Relaxed structures: Ga8PAs7

In Ga8PAs7, a fraction x of the Ga atoms was replaced by Al. Every composition used one cell of 16 atoms with 8 of these sites, and the atoms and the lattice relaxed.

Ga8PAs7 (Cm), relaxed in revPBE (GPAW):
{"group": "Cm", "cell": {"a": 13.546, "b": 4.087, "c": 14.15, "beta": 100.05}, "sites": [["As", "2a", 0.0616, 0, 0.8408], ["As", "2a", 0.0626, 0.5, 0.0938], ["As", "2a", 0.0636, 0, 0.3468], ["As", "2a", 0.311, 0, 0.7167], ["As", "2a", 0.3121, 0.5, 0.9681], ["As", "2a", 0.3132, 0, 0.2193], ["As", "2a", 0.3137, 0.5, 0.4709], ["Ga", "2a", 0.0001, 0.5, 0.7449], ["Ga", "2a", 0.0011, 0.5, 0.2517], ["Ga", "2a", 0.0024, 0, 0.5051], ["Ga", "2a", 0.2444, 0.5, 0.6244], ["Ga", "2a", 0.2497, 0, 0.8737], ["Ga", "2a", 0.2505, 0.5, 0.1251], ["Ga", "2a", 0.2518, 0, 0.3763], ["Ga", "2a", 0.5, 0.5, 0.9987], ["P", "2a", 0.062, 0.5, 0.5935]]}

Ga8PAs7 (Cm), relaxed in r2SCAN (GPAW):
{"group": "Cm", "cell": {"a": 13.256, "b": 3.999, "c": 13.846, "beta": 100.04}, "sites": [["As", "2a", 0.0616, 0, 0.841], ["As", "2a", 0.0626, 0.5, 0.0938], ["As", "2a", 0.0636, 0, 0.3466], ["As", "2a", 0.3111, 0, 0.7169], ["As", "2a", 0.3122, 0.5, 0.9682], ["As", "2a", 0.3132, 0, 0.2192], ["As", "2a", 0.3136, 0.5, 0.4707], ["Ga", "2a", 0, 0.5, 0.7453], ["Ga", "2a", 0.001, 0.5, 0.2515], ["Ga", "2a", 0.0023, 0, 0.5048], ["Ga", "2a", 0.2448, 0.5, 0.6244], ["Ga", "2a", 0.2497, 0, 0.8739], ["Ga", "2a", 0.2505, 0.5, 0.1251], ["Ga", "2a", 0.2516, 0, 0.3761], ["Ga", "2a", 0.5, 0.5, 0.9988], ["P", "2a", 0.062, 0.5, 0.5935]]}

Al2Ga6PAs7 (Cm), relaxed in revPBE (GPAW):
{"group": "Cm", "cell": {"a": 13.523, "b": 4.08, "c": 14.125, "beta": 100.05}, "sites": [["Al", "2a", 0.2498, 0, 0.874], ["Al", "2a", 0.2518, 0, 0.3766], ["As", "2a", 0.0625, 0.5, 0.0937], ["As", "2a", 0.0626, 0, 0.8409], ["As", "2a", 0.0646, 0, 0.347], ["As", "2a", 0.3109, 0, 0.7176], ["As", "2a", 0.3114, 0.5, 0.9672], ["As", "2a", 0.3129, 0, 0.2201], ["As", "2a", 0.313, 0.5, 0.4699], ["Ga", "2a", 0.0001, 0.5, 0.745], ["Ga", "2a", 0.0011, 0.5, 0.2518], ["Ga", "2a", 0.0022, 0, 0.5049], ["Ga", "2a", 0.2447, 0.5, 0.6243], ["Ga", "2a", 0.2507, 0.5, 0.1251], ["Ga", "2a", 0.4997, 0.5, 0.9985], ["P", "2a", 0.0619, 0.5, 0.5935]]}

Al2Ga6PAs7 (Cm), relaxed in r2SCAN (GPAW):
{"group": "Cm", "cell": {"a": 13.26, "b": 4.0, "c": 13.849, "beta": 100.04}, "sites": [["Al", "2a", 0.2498, 0, 0.8742], ["Al", "2a", 0.2517, 0, 0.3765], ["As", "2a", 0.0619, 0, 0.841], ["As", "2a", 0.0628, 0.5, 0.0938], ["As", "2a", 0.0637, 0, 0.3466], ["As", "2a", 0.311, 0, 0.7173], ["As", "2a", 0.312, 0.5, 0.9679], ["As", "2a", 0.3129, 0, 0.2195], ["As", "2a", 0.3135, 0.5, 0.4704], ["Ga", "2a", 0.0007, 0.5, 0.2514], ["Ga", "2a", 0.0022, 0, 0.5048], ["Ga", "2a", 0.2451, 0.5, 0.6243], ["Ga", "2a", 0.2508, 0.5, 0.125], ["Ga", "2a", 0.4998, 0, 0.7452], ["Ga", "2a", 0.4999, 0.5, 0.9988], ["P", "2a", 0.0621, 0.5, 0.5935]]}

Al5Ga3PAs7 (Cm), relaxed in revPBE (GPAW):
{"group": "Cm", "cell": {"a": 13.485, "b": 4.07, "c": 14.087, "beta": 100.04}, "sites": [["Al", "2a", 0, 0.5, 0.7449], ["Al", "2a", 0.0005, 0, 0.9987], ["Al", "2a", 0.0014, 0.5, 0.2517], ["Al", "2a", 0.2443, 0.5, 0.6243], ["Al", "2a", 0.2517, 0, 0.3766], ["As", "2a", 0.0604, 0, 0.8404], ["As", "2a", 0.0617, 0.5, 0.0936], ["As", "2a", 0.0639, 0, 0.3461], ["As", "2a", 0.3112, 0, 0.7156], ["As", "2a", 0.3127, 0.5, 0.4708], ["As", "2a", 0.3131, 0.5, 0.9682], ["As", "2a", 0.314, 0, 0.2205], ["Ga", "2a", 0.0023, 0, 0.5051], ["Ga", "2a", 0.2494, 0, 0.8734], ["Ga", "2a", 0.2505, 0.5, 0.1253], ["P", "2a", 0.0627, 0.5, 0.5948]]}

Al5Ga3PAs7 (Cm), relaxed in r2SCAN (GPAW):
{"group": "Cm", "cell": {"a": 13.262, "b": 4.002, "c": 13.853, "beta": 100.04}, "sites": [["Al", "2a", 0.0001, 0.5, 0.7452], ["Al", "2a", 0.0007, 0, 0.9988], ["Al", "2a", 0.0011, 0.5, 0.2517], ["Al", "2a", 0.2447, 0.5, 0.6246], ["Al", "2a", 0.2517, 0, 0.3762], ["As", "2a", 0.0612, 0, 0.8407], ["As", "2a", 0.0622, 0.5, 0.0938], ["As", "2a", 0.0636, 0, 0.3465], ["As", "2a", 0.3112, 0, 0.7166], ["As", "2a", 0.3128, 0.5, 0.9682], ["As", "2a", 0.3133, 0.5, 0.4707], ["As", "2a", 0.3134, 0, 0.2194], ["Ga", "2a", 0.0021, 0, 0.5047], ["Ga", "2a", 0.2495, 0, 0.8739], ["Ga", "2a", 0.2504, 0.5, 0.1248], ["P", "2a", 0.0622, 0.5, 0.594]]}

Al6Ga2PAs7 (Cm), relaxed in revPBE (GPAW):
{"group": "Cm", "cell": {"a": 13.475, "b": 4.067, "c": 14.075, "beta": 100.04}, "sites": [["Al", "2a", 0.0001, 0.5, 0.745], ["Al", "2a", 0.0005, 0, 0.9989], ["Al", "2a", 0.001, 0.5, 0.2514], ["Al", "2a", 0.2443, 0.5, 0.6244], ["Al", "2a", 0.2505, 0.5, 0.1255], ["Al", "2a", 0.2517, 0, 0.3761], ["As", "2a", 0.0606, 0, 0.8406], ["As", "2a", 0.0628, 0.5, 0.0938], ["As", "2a", 0.0638, 0, 0.3459], ["As", "2a", 0.3113, 0, 0.7158], ["As", "2a", 0.3125, 0.5, 0.4706], ["As", "2a", 0.313, 0.5, 0.9693], ["As", "2a", 0.3133, 0, 0.2193], ["Ga", "2a", 0.0022, 0, 0.505], ["Ga", "2a", 0.2497, 0, 0.8738], ["P", "2a", 0.0627, 0.5, 0.5948]]}

Al6Ga2PAs7 (Cm), relaxed in r2SCAN (GPAW):
{"group": "Cm", "cell": {"a": 13.264, "b": 4.002, "c": 13.854, "beta": 100.04}, "sites": [["Al", "2a", 0.0002, 0.5, 0.7453], ["Al", "2a", 0.0002, 0, 0.9987], ["Al", "2a", 0.0008, 0.5, 0.2517], ["Al", "2a", 0.2447, 0.5, 0.6246], ["Al", "2a", 0.2502, 0.5, 0.125], ["Al", "2a", 0.2519, 0, 0.3763], ["As", "2a", 0.0613, 0, 0.8408], ["As", "2a", 0.0624, 0.5, 0.0939], ["As", "2a", 0.0638, 0, 0.3464], ["As", "2a", 0.3112, 0, 0.7166], ["As", "2a", 0.3125, 0.5, 0.9685], ["As", "2a", 0.3131, 0, 0.2191], ["As", "2a", 0.3134, 0.5, 0.4708], ["Ga", "2a", 0.0022, 0, 0.5046], ["Ga", "2a", 0.2497, 0, 0.8737], ["P", "2a", 0.0623, 0.5, 0.594]]}

Al8PAs7 (Cm), relaxed in revPBE (GPAW):
{"group": "Cm", "cell": {"a": 13.454, "b": 4.058, "c": 14.053, "beta": 100.04}, "sites": [["Al", "2a", 0.0001, 0.5, 0.7447], ["Al", "2a", 0.0012, 0.5, 0.2518], ["Al", "2a", 0.0027, 0, 0.5055], ["Al", "2a", 0.2442, 0.5, 0.6242], ["Al", "2a", 0.2496, 0, 0.8737], ["Al", "2a", 0.2505, 0.5, 0.1251], ["Al", "2a", 0.2518, 0, 0.3764], ["Al", "2a", 0.5, 0.5, 0.9987], ["As", "2a", 0.0614, 0, 0.8406], ["As", "2a", 0.0626, 0.5, 0.0938], ["As", "2a", 0.0637, 0, 0.3471], ["As", "2a", 0.311, 0, 0.7166], ["As", "2a", 0.3121, 0.5, 0.9681], ["As", "2a", 0.3133, 0, 0.2194], ["As", "2a", 0.3139, 0.5, 0.471], ["P", "2a", 0.0619, 0.5, 0.5934]]}

Al8PAs7 (Cm), relaxed in r2SCAN (GPAW):
{"group": "Cm", "cell": {"a": 13.267, "b": 4.001, "c": 13.857, "beta": 100.04}, "sites": [["Al", "2a", 0.0011, 0.5, 0.2516], ["Al", "2a", 0.0024, 0, 0.505], ["Al", "2a", 0.2447, 0.5, 0.6243], ["Al", "2a", 0.2496, 0, 0.8738], ["Al", "2a", 0.2505, 0.5, 0.1251], ["Al", "2a", 0.2516, 0, 0.3762], ["Al", "2a", 0.5, 0, 0.7452], ["Al", "2a", 0.5, 0.5, 0.9988], ["As", "2a", 0.0615, 0, 0.8409], ["As", "2a", 0.0626, 0.5, 0.0938], ["As", "2a", 0.0636, 0, 0.3468], ["As", "2a", 0.311, 0, 0.7168], ["As", "2a", 0.3122, 0.5, 0.9682], ["As", "2a", 0.3133, 0, 0.2193], ["As", "2a", 0.3138, 0.5, 0.4708], ["P", "2a", 0.0619, 0.5, 0.5934]]}
